Relaxed structures: CuMgS2

In CuMgS2, every S atom was replaced by O or Se. Each began in the structure of CuMgS2, and the atoms and the lattice relaxed within its symmetry.

CuMgS2 (P-6m2), unstable to distortion according to a learned potential, relaxed in PBE+D3(BJ) (VASP):
{"group": "P-6m2", "cell": {"a": 3.939, "c": 17.251}, "sites": [["Cu", "1a", 0, 0, 0], ["Cu", "2g", 0, 0, 0.3585], ["Mg", "1f", "2/3", "1/3", 0.5], ["Mg", "2i", "2/3", "1/3", 0.1429], ["S", "1b", 0, 0, 0.5], ["S", "1e", "2/3", "1/3", 0], ["S", "2h", "1/3", "2/3", 0.1871], ["S", "2h", "1/3", "2/3", 0.3346]]}

CuMgO2 (P-6m2), spin-polarized, unstable to distortion according to a learned potential, relaxed in PBE+D3(BJ) (VASP):
{"group": "P-6m2", "cell": {"a": 3.279, "c": 16.151}, "sites": [["Cu", "1a", 0, 0, 0], ["Cu", "2g", 0, 0, 0.3441], ["Mg", "1f", "2/3", "1/3", 0.5], ["Mg", "2i", "2/3", "1/3", 0.1437], ["O", "1b", 0, 0, 0.5], ["O", "1e", "2/3", "1/3", 0], ["O", "2h", "1/3", "2/3", 0.1536], ["O", "2h", "1/3", "2/3", 0.3435]]}

CuMgSe2 (P-6m2), held on the lattice of CuMgS2, relaxed in PBE+D3(BJ) (VASP):
{"group": "P-6m2", "cell": {"a": 3.939, "c": 17.246}, "sites": [["Cu", "1a", 0, 0, 0], ["Cu", "2g", 0, 0, 0.3588], ["Mg", "1f", "2/3", "1/3", 0.5], ["Mg", "2i", "2/3", "1/3", 0.1412], ["Se", "1b", 0, 0, 0.5], ["Se", "1e", "2/3", "1/3", 0], ["Se", "2h", "1/3", "2/3", 0.188], ["Se", "2h", "1/3", "2/3", 0.3373]]}
